PbGe2Se3 (Cmcm)

This crystal was built from PbSe (P63/mmc) by replacing 66.7% of the Pb by Ge in an ordered pattern.

Structure relaxed by r2SCAN in our DFT code. Relaxed separately: the hybrid HSE12s (our DFT code), PBEsol (our DFT code) and the machine-learned potential PET-OMat-S.

Computing times, on virtual CPUs of a shared AMD EPYC server
Method | k-points | One run
r2SCAN (our DFT code) | 5×5×4 | 73 s on 1 CPU
r2SCAN (VASP) | 5×5×4 | not given
PBEsol (our DFT code) | 5×5×4 | 47 s on 1 CPU
r2SCAN+rVV10 (our DFT code) | 5×5×4 | 32 s on 2 CPUs
HSE12s (our DFT code) | 5×5×4 | 69 s on 8 CPUs
HSE06 (our DFT code) | 5×5×4 | 49 s on 8 CPUs
PET-OMat-S | n/a | under 1 s on 1 CPU
One run is the wall time to compute the 12-atom cell from scratch, at fixed geometry with those k-points, plus any analysis of its bands, orbitals and charges, which differs between methods.

A machine-learned potential finds that this structure, once disturbed, distorts and gains at least 70 meV per atom. HSE12s tends to make a metal's bands too wide and its moments too large, so a GGA is often nearer to measurement. HSE12s is a refit of the screened hybrid HSE06, with more exact exchange of half the range. The density of states is a broadened average over interpolated bands, and can be 20% or more from the value at the Fermi level itself.

The crystal is orthorhombic (Cmcm). Its primitive cell in POSCAR format:
PbGe2Se3
1.0
5.998 -3.4667 0
0.0033 -6.9278 0
0 0 -7.2282
Se Ge Pb
6 4 2
Direct
0 0 0
0.3128 0.3128 0
0.6872 0.6872 0
0 0 0.5
0.3128 0.3128 0.5
0.6872 0.6872 0.5
0.991 0.6737 0.75
0.3263 0.009 0.75
0.6737 0.991 0.25
0.009 0.3263 0.25
0.6597 0.3403 0.75
0.3403 0.6597 0.25

Formation energy (eV/atom): r2SCAN gives −0.161, PBEsol gives −0.198, PET-OMat-S gives −0.194
Volume per atom (Å³): r2SCAN gives 25.02, HSE12s gives 24.90, PBEsol gives 23.95, PET-OMat-S gives 25.46
Density of states within 0.4 eV of E_F (states/eV per atom): r2SCAN gives 0.10, HSE12s gives 0.06, PBEsol gives 0.22

It has no band gap in r2SCAN. It has none in HSE12s either.

The polar vibrations of monochalcogenides of Ge, Sn or Pb are sensitive to the pseudopotential, the basis and, with a narrow gap or none, the k-mesh. Under one functional, two programs can differ on them by tens of cm⁻¹, and even on whether the cell is stable, so a difference between methods needn't come from the functional. At 0 K, PBEsol finds it unstable, with imaginary vibration at the zone centre (down to 115i cm⁻¹).